Relaxed structures: Mg3H4O5

In Mg3H4O5, one Mg atom in 12 (site 1 of 2) was replaced by Li, Sb or Bi. All runs used one cell of 48 atoms, in which the atoms and the lattice relaxed.

Mg3H4O5 (P-3m1), relaxed in r2SCAN+D3(BJ) (VASP):
{"group": "P-3m1", "cell": {"a": 3.062, "c": 11.827}, "sites": [["H", "2d", "1/3", "2/3", 0.1697], ["H", "2d", "1/3", "2/3", 0.7715], ["Mg", "1a", 0, 0, 0], ["Mg", "2d", "1/3", "2/3", 0.3983], ["O", "1b", 0, 0, 0.5], ["O", "2d", "1/3", "2/3", 0.0885], ["O", "2d", "1/3", "2/3", 0.6902]]}

Li substituting for Mg (site 1 of 2) in Mg3H4O5 (P-3m1), 1 in 12, spin-polarized, relaxed in r2SCAN+D3(BJ) (VASP) (doubtful: the result may have an error that comes from the set-up or the analysis):
48
Lattice="6.1164 0.0026 -0.0212 -3.0559 5.2905 0.0314 -0.0394 0.0458 11.7997" pbc="T T T"
Mg 3.052 0.007 -0.007
O 4.586 0.892 1.022
O 3.065 3.525 1.016
O 1.507 0.884 1.059
O -0.006 3.523 1.055
H 4.662 0.763 1.969
H 1.4 1.114 1.986
H 3.195 3.462 1.965
H -0.159 3.602 2
H 3.094 1.626 2.656
H -0.105 1.862 2.737
H 1.499 4.297 2.672
H -1.53 4.654 2.691
O 3.069 1.743 3.613
O -1.501 4.415 3.627
O 1.53 4.413 3.629
O 0.01 1.763 3.688
Mg 3.081 3.52 4.58
Mg 1.549 0.874 4.709
Mg 4.59 0.873 4.693
Mg 0.015 3.537 4.721
O 4.546 2.679 5.84
O 1.608 2.677 5.864
O 3.067 5.21 5.864
O 0.01 5.287 5.913
Mg 3.084 1.749 7.14
Mg -1.506 4.39 7.164
Mg 1.549 4.392 7.163
Li -0.011 1.757 7.274
O 4.614 0.856 8.127
O 1.621 0.824 8.188
O 0.029 3.507 8.168
O 3.088 3.508 8.158
H 1.153 1.124 8.976
H 4.517 0.837 9.085
H 3.229 3.434 9.109
H -0.02 3.734 9.104
H 2.833 1.612 9.802
H -0.226 2.008 9.788
H 1.612 4.369 9.813
H -1.527 4.757 9.827
O -0.045 1.825 10.718
O 3.007 1.805 10.731
O -1.569 4.487 10.753
O 1.481 4.459 10.761
Mg 6.068 0.058 11.747
Mg 4.54 2.704 11.739
Mg 1.484 2.694 11.782

Sb substituting for Mg (site 1 of 2) in Mg3H4O5 (P-3m1), 1 in 12, spin-polarized, relaxed in r2SCAN+D3(BJ) (VASP) (doubtful: the result may have an error that comes from the set-up or the analysis):
{"group": "P3m1", "cell": {"a": 6.268, "c": 12.034}, "sites": [["H", "1a", 0, 0, 0.2317], ["H", "1a", 0, 0, 0.8446], ["H", "1c", "2/3", "1/3", 0.17], ["H", "1c", "2/3", "1/3", 0.7608], ["H", "3d", 0.0009, 0.5005, 0.2275], ["H", "3d", 0.1744, 0.3487, 0.1703], ["H", "3d", 0.203, 0.4061, 0.7664], ["H", "3d", 0.5133, 0.0266, 0.8377], ["Mg", "1b", "1/3", "2/3", 0.0015], ["Mg", "1c", "2/3", "1/3", 0.3904], ["Mg", "3d", 0.1651, 0.3301, 0.3954], ["Mg", "3d", 0.3317, 0.1659, 0.0062], ["Mg", "3d", 0.5019, 0.0037, 0.5867], ["O", "1a", 0, 0, 0.3118], ["O", "1a", 0, 0, 0.9266], ["O", "1b", "1/3", "2/3", 0.4907], ["O", "1c", "2/3", "1/3", 0.0901], ["O", "1c", "2/3", "1/3", 0.6808], ["O", "3d", 0.0013, 0.5007, 0.3076], ["O", "3d", 0.1692, 0.3384, 0.0905], ["O", "3d", 0.1953, 0.3906, 0.6864], ["O", "3d", 0.3518, 0.1759, 0.4928], ["O", "3d", 0.5009, 0.0018, 0.9168], ["Sb", "1a", 0, 0, 0.648]]}

Sb substituting for Mg (site 1 of 2) in Mg3H4O5 (P-3m1), 1 in 12, spin-polarized, relaxed in rev-vdW-DF2 (VASP) (doubtful: the result may have an error that comes from the set-up or the analysis):
{"group": "P3m1", "cell": {"a": 6.344, "c": 12.24}, "sites": [["H", "1a", 0, 0, 0.2348], ["H", "1a", 0, 0, 0.8447], ["H", "1c", "2/3", "1/3", 0.1685], ["H", "1c", "2/3", "1/3", 0.7584], ["H", "3d", 0.0012, 0.5006, 0.2302], ["H", "3d", 0.1731, 0.3463, 0.1687], ["H", "3d", 0.1987, 0.3974, 0.764], ["H", "3d", 0.5114, 0.0227, 0.8394], ["Mg", "1b", "1/3", "2/3", 0.0017], ["Mg", "1c", "2/3", "1/3", 0.3915], ["Mg", "3d", 0.1656, 0.3312, 0.3961], ["Mg", "3d", 0.3317, 0.1658, 0.0056], ["Mg", "3d", 0.502, 0.004, 0.5872], ["O", "1a", 0, 0, 0.3145], ["O", "1a", 0, 0, 0.926], ["O", "1b", "1/3", "2/3", 0.4909], ["O", "1c", "2/3", "1/3", 0.0891], ["O", "1c", "2/3", "1/3", 0.6789], ["O", "3d", 0.0011, 0.5005, 0.3099], ["O", "3d", 0.1688, 0.3376, 0.0894], ["O", "3d", 0.1948, 0.3896, 0.6842], ["O", "3d", 0.3519, 0.176, 0.4935], ["O", "3d", 0.5008, 0.0015, 0.9183], ["Sb", "1a", 0, 0, 0.6414]]}

Bi substituting for Mg (site 1 of 2) in Mg3H4O5 (P-3m1), 1 in 12, spin-polarized, relaxed in r2SCAN+D3(BJ) (VASP) (doubtful: the result may have an error that comes from the set-up or the analysis):
{"group": "P3m1", "cell": {"a": 6.299, "c": 12.072}, "sites": [["Bi", "1a", 0, 0, 0.644], ["H", "1a", 0, 0, 0.2324], ["H", "1a", 0, 0, 0.8469], ["H", "1c", "2/3", "1/3", 0.1702], ["H", "1c", "2/3", "1/3", 0.7588], ["H", "3d", 0.175, 0.3499, 0.1704], ["H", "3d", 0.2065, 0.4131, 0.7654], ["H", "3d", 0.5003, 0.0007, 0.2277], ["H", "3d", 0.5132, 0.0264, 0.8394], ["Mg", "1b", "1/3", "2/3", 0.0022], ["Mg", "1c", "2/3", "1/3", 0.3907], ["Mg", "3d", 0.1657, 0.3314, 0.3942], ["Mg", "3d", 0.3317, 0.1658, 0.0068], ["Mg", "3d", 0.5014, 0.0028, 0.5865], ["O", "1a", 0, 0, 0.3123], ["O", "1a", 0, 0, 0.9286], ["O", "1b", "1/3", "2/3", 0.4891], ["O", "1c", "2/3", "1/3", 0.0905], ["O", "1c", "2/3", "1/3", 0.679], ["O", "3d", 0.0008, 0.5004, 0.3076], ["O", "3d", 0.1693, 0.3386, 0.0909], ["O", "3d", 0.199, 0.3981, 0.6858], ["O", "3d", 0.3526, 0.1763, 0.4923], ["O", "3d", 0.5009, 0.0018, 0.9182]]}

Bi substituting for Mg (site 1 of 2) in Mg3H4O5 (P-3m1), 1 in 12, spin-polarized, relaxed in rev-vdW-DF2 (VASP) (doubtful: the result may have an error that comes from the set-up or the analysis):
{"group": "P3m1", "cell": {"a": 6.372, "c": 12.323}, "sites": [["Bi", "1a", 0, 0, 0.6362], ["H", "1a", 0, 0, 0.2357], ["H", "1a", 0, 0, 0.8479], ["H", "1c", "2/3", "1/3", 0.169], ["H", "1c", "2/3", "1/3", 0.7547], ["H", "3d", 0.1734, 0.3467, 0.1691], ["H", "3d", 0.2014, 0.4027, 0.7615], ["H", "3d", 0.5002, 0.0004, 0.2308], ["H", "3d", 0.5111, 0.0222, 0.8427], ["Mg", "1b", "1/3", "2/3", 0.0032], ["Mg", "1c", "2/3", "1/3", 0.3914], ["Mg", "3d", 0.1662, 0.3325, 0.3945], ["Mg", "3d", 0.3316, 0.1658, 0.007], ["Mg", "3d", 0.5016, 0.0031, 0.5863], ["O", "1a", 0, 0, 0.3149], ["O", "1a", 0, 0, 0.9285], ["O", "1b", "1/3", "2/3", 0.4889], ["O", "1c", "2/3", "1/3", 0.09], ["O", "1c", "2/3", "1/3", 0.6757], ["O", "3d", 0.0005, 0.5003, 0.3099], ["O", "3d", 0.1688, 0.3376, 0.0903], ["O", "3d", 0.1981, 0.3962, 0.6825], ["O", "3d", 0.3522, 0.1761, 0.4924], ["O", "3d", 0.5007, 0.0015, 0.921]]}
